Relaxed structures: ScVSiGe

Films of ScVSiGe with (010) faces were cut to different thicknesses. Each has the bulk's composition, and bare surfaces. Indices refer to the conventional cell of the ordered crystal (Pmc21). The in-plane lattice was held at the bulk's, and all atoms relaxed.

The (010) surface of ScVSiGe (Pmc21), 5.1 Å film, relaxed in PBEsol (GPAW):
8
Lattice="6.6672 0 0 0 3.6944 0 0 0 17.0987" pbc="T T F"
Ge 0.415 1.847 6.366
V 2.045 0 7.098
Sc 4.433 1.847 7.764
Si 6.441 0 7.916
Si 3.108 0 9.183
Sc 1.099 1.847 9.334
V 5.379 0 10.001
Ge 3.748 1.847 10.733

The (010) surface of ScVSiGe (Pmc21), 10.1 Å film, relaxed in PBEsol (GPAW):
16
Lattice="6.6672 0 0 0 3.6944 0 0 0 22.1646" pbc="T T F"
Ge 0.346 1.847 6.377
V 2.073 0 6.975
Sc 4.383 1.847 7.721
Si 6.35 0 7.966
Si 3.09 0 9.141
Sc 1.2 1.847 9.119
V 5.527 0 10.398
Ge 3.7 1.847 10.605
Ge 0.367 1.847 11.56
V 2.193 0 11.766
Si 6.423 0 13.023
Sc 4.534 1.847 13.045
Si 3.017 0 14.198
Sc 1.05 1.847 14.444
V 5.406 0 15.19
Ge 3.679 1.847 15.787

The (010) surface of ScVSiGe (Pmc21), 15.2 Å film, relaxed in PBEsol (GPAW):
24
Lattice="6.6672 0 0 0 3.6944 0 0 0 27.2305" pbc="T T F"
Ge 0.313 1.847 6.373
V 2.04 0 6.971
Sc 4.36 1.847 7.724
Si 6.32 0 7.968
Si 3.065 0 9.13
Sc 1.177 1.847 9.108
V 5.505 0 10.425
Ge 3.68 1.847 10.586
Ge 0.353 1.847 11.553
V 2.209 0 11.759
Sc 4.561 1.847 13.014
Si 6.422 0 13.073
Si 3.088 0 14.158
Sc 1.227 1.847 14.217
V 5.543 0 15.471
Ge 3.687 1.847 15.678
Ge 0.346 1.847 16.644
V 2.171 0 16.806
Si 6.398 0 18.101
Sc 4.51 1.847 18.122
Si 2.986 0 19.263
Sc 1.027 1.847 19.506
V 5.373 0 20.26
Ge 3.646 1.847 20.858
